Relaxed structures: Rb3AuO

One point defect at a time was put into Rb3AuO: O vacancy; H interstitial; Ar interstitial. The perfect cell has 40 atoms. Its lattice was held, and the atoms relaxed.

Rb3AuO (Pm-3m), relaxed in r2SCAN+D3(BJ):
{"group": "Pm-3m", "cell": {"a": 5.461}, "sites": [["Au", "1a", 0, 0, 0], ["O", "1b", 0.5, 0.5, 0.5], ["Rb", "3c", 0, 0.5, 0.5]]}

A neutral O vacancy in Rb3AuO (Pm-3m), 40-atom cell, spin-polarized, relaxed in r2SCAN:
{"group": "Pm-3m", "cell": {"a": 11.019}, "sites": [["Au", "8g", 0.2401, 0.2401, 0.2401], ["O", "1b", 0.5, 0.5, 0.5], ["O", "3c", 0, 0.5, 0.5], ["O", "3d", 0, 0, 0.5], ["Rb", "6e", 0, 0, 0.2691], ["Rb", "6f", 0.2512, 0.5, 0.5], ["Rb", "12h", 0, 0.2539, 0.5]]}

A neutral O vacancy in Rb3AuO (Pm-3m), 40-atom cell, spin-polarized, relaxed in PBEsol:
{"group": "Pm-3m", "cell": {"a": 10.938}, "sites": [["Au", "8g", 0.2392, 0.2392, 0.2392], ["O", "1b", 0.5, 0.5, 0.5], ["O", "3c", 0, 0.5, 0.5], ["O", "3d", 0, 0, 0.5], ["Rb", "6e", 0, 0, 0.2689], ["Rb", "6f", 0.2512, 0.5, 0.5], ["Rb", "12h", 0, 0.2538, 0.5]]}

A neutral O vacancy in Rb3AuO (Pm-3m), 40-atom cell, spin-polarized, relaxed in r2SCAN+D3(BJ):
{"group": "Pm-3m", "cell": {"a": 10.922}, "sites": [["Au", "8g", 0.2405, 0.2405, 0.2405], ["O", "1b", 0.5, 0.5, 0.5], ["O", "3c", 0, 0.5, 0.5], ["O", "3d", 0, 0, 0.5], ["Rb", "6e", 0, 0, 0.2677], ["Rb", "6f", 0.2512, 0.5, 0.5], ["Rb", "12h", 0, 0.2537, 0.5]]}

A neutral H interstitial in Rb3AuO (Pm-3m), 40-atom cell, spin-polarized, relaxed in r2SCAN:
{"group": "C2/m", "cell": {"a": 15.583, "b": 15.583, "c": 11.019, "beta": 90.0}, "sites": [["Au", "4i", 0, 0.5, 0.8224], ["Au", "4i", 0, 0, 0.7496], ["Au", "8j", 0.25, 0.25, 0.7478], ["H", "2b", 0, 0.5, 0], ["O", "4g", 0, 0.2468, 0], ["O", "4h", 0, 0.2504, 0.5], ["O", "4i", 0.2468, 0, 0], ["O", "4i", 0.2497, 0.5, 0.5], ["Rb", "4i", 0.2434, 0.5, 0.7507], ["Rb", "4i", 0.2437, 0.5, 0.2492], ["Rb", "8j", 0.0002, 0.2567, 0.7508], ["Rb", "8j", 0.1225, 0.1226, 0.0002], ["Rb", "8j", 0.1239, 0.124, 0.4998], ["Rb", "8j", 0.1253, 0.3747, 0.4998], ["Rb", "8j", 0.1312, 0.3689, 0.0001]]}

A neutral H interstitial in Rb3AuO (Pm-3m), 40-atom cell, spin-polarized, relaxed in PBEsol (doubtful):
{"group": "C2/m", "cell": {"a": 15.469, "b": 15.469, "c": 10.938, "beta": 90.0}, "sites": [["Au", "4i", 0, 0.5, 0.8247], ["Au", "4i", 0, 0, 0.7495], ["Au", "8j", 0.25, 0.25, 0.7479], ["H", "2b", 0, 0.5, 0], ["O", "4g", 0, 0.2468, 0], ["O", "4h", 0, 0.2505, 0.5], ["O", "4i", 0.2468, 0, 0], ["O", "4i", 0.2495, 0.5, 0.5], ["Rb", "4i", 0.2441, 0.5, 0.7509], ["Rb", "4i", 0.2442, 0.5, 0.2491], ["Rb", "8j", 0.0001, 0.2558, 0.7509], ["Rb", "8j", 0.1226, 0.1226, 0.0001], ["Rb", "8j", 0.1241, 0.1241, 0.4999], ["Rb", "8j", 0.1257, 0.3743, 0.4999], ["Rb", "8j", 0.131, 0.369, 0.0001]]}

A neutral H interstitial in Rb3AuO (Pm-3m), 40-atom cell, spin-polarized, relaxed in r2SCAN+D3(BJ) (doubtful):
{"group": "C2/m", "cell": {"a": 15.445, "b": 15.445, "c": 10.922, "beta": 90.0}, "sites": [["Au", "4i", 0.0001, 0.5, 0.1798], ["Au", "4i", 0.0001, 0, 0.7497], ["Au", "8j", 0.25, 0.25, 0.7477], ["H", "2b", 0, 0.5, 0], ["O", "4g", 0, 0.2472, 0], ["O", "4h", 0, 0.2503, 0.5], ["O", "4i", 0.2471, 0, 0.0001], ["O", "4i", 0.2498, 0.5, 0.5], ["Rb", "4i", 0.2424, 0.5, 0.7507], ["Rb", "4i", 0.2434, 0.5, 0.2492], ["Rb", "8j", 0.0004, 0.2576, 0.7508], ["Rb", "8j", 0.1225, 0.1226, 0.0005], ["Rb", "8j", 0.1238, 0.1238, 0.4996], ["Rb", "8j", 0.1249, 0.3752, 0.4995], ["Rb", "8j", 0.1319, 0.3682, 0.0003]]}

A neutral Ar interstitial in Rb3AuO (Pm-3m), 40-atom cell, relaxed in r2SCAN:
{"group": "C2/m", "cell": {"a": 15.583, "b": 15.583, "c": 11.019, "beta": 90.0}, "sites": [["Ar", "2b", 0, 0.5, 0], ["Au", "4i", 0.0001, 0.5, 0.3006], ["Au", "4i", 0.0003, 0, 0.7554], ["Au", "8j", 0.2499, 0.2502, 0.7484], ["O", "4g", 0, 0.2515, 0], ["O", "4h", 0, 0.248, 0.5], ["O", "4i", 0.248, 0, 0.4998], ["O", "4i", 0.2485, 0.5, 0], ["Rb", "4i", 0.2401, 0.5, 0.7487], ["Rb", "4i", 0.2421, 0.5, 0.2516], ["Rb", "8j", 0.0008, 0.2589, 0.7486], ["Rb", "8j", 0.118, 0.118, 0.0009], ["Rb", "8j", 0.1238, 0.1238, 0.4988], ["Rb", "8j", 0.1264, 0.3736, 0.4995], ["Rb", "8j", 0.1442, 0.3558, 0.0008]]}

A neutral Ar interstitial in Rb3AuO (Pm-3m), 40-atom cell, relaxed in PBEsol:
{"group": "C2/m", "cell": {"a": 15.469, "b": 15.469, "c": 10.938, "beta": 90.0}, "sites": [["Ar", "2b", 0, 0.5, 0], ["Au", "4i", 0, 0.5, 0.3019], ["Au", "4i", 0.0002, 0, 0.7578], ["Au", "8j", 0.2499, 0.2502, 0.7495], ["O", "4g", 0, 0.2516, 0], ["O", "4h", 0, 0.2479, 0.5], ["O", "4i", 0.2479, 0, 0.4999], ["O", "4i", 0.2484, 0.5, 0], ["Rb", "4i", 0.2406, 0.5, 0.7489], ["Rb", "4i", 0.2421, 0.5, 0.2513], ["Rb", "8j", 0.0007, 0.2586, 0.7488], ["Rb", "8j", 0.1176, 0.1176, 0.0007], ["Rb", "8j", 0.1244, 0.1244, 0.499], ["Rb", "8j", 0.1256, 0.3744, 0.4996], ["Rb", "8j", 0.1446, 0.3554, 0.0006]]}

A neutral Ar interstitial in Rb3AuO (Pm-3m), 40-atom cell, relaxed in r2SCAN+D3(BJ):
{"group": "C2/m", "cell": {"a": 15.445, "b": 15.445, "c": 10.922, "beta": 90.0}, "sites": [["Ar", "2b", 0, 0.5, 0], ["Au", "4i", 0.0003, 0.5, 0.3011], ["Au", "4i", 0.0007, 0, 0.7544], ["Au", "8j", 0.2498, 0.2503, 0.7472], ["O", "4g", 0, 0.2518, 0], ["O", "4h", 0, 0.2481, 0.5], ["O", "4i", 0.2481, 0, 0.4997], ["O", "4i", 0.2482, 0.5, 0], ["Rb", "4i", 0.238, 0.5, 0.7488], ["Rb", "4i", 0.2413, 0.5, 0.2516], ["Rb", "8j", 0.0014, 0.2604, 0.7486], ["Rb", "8j", 0.1177, 0.1177, 0.0016], ["Rb", "8j", 0.1231, 0.1231, 0.498], ["Rb", "8j", 0.1274, 0.3726, 0.4991], ["Rb", "8j", 0.145, 0.355, 0.0014]]}
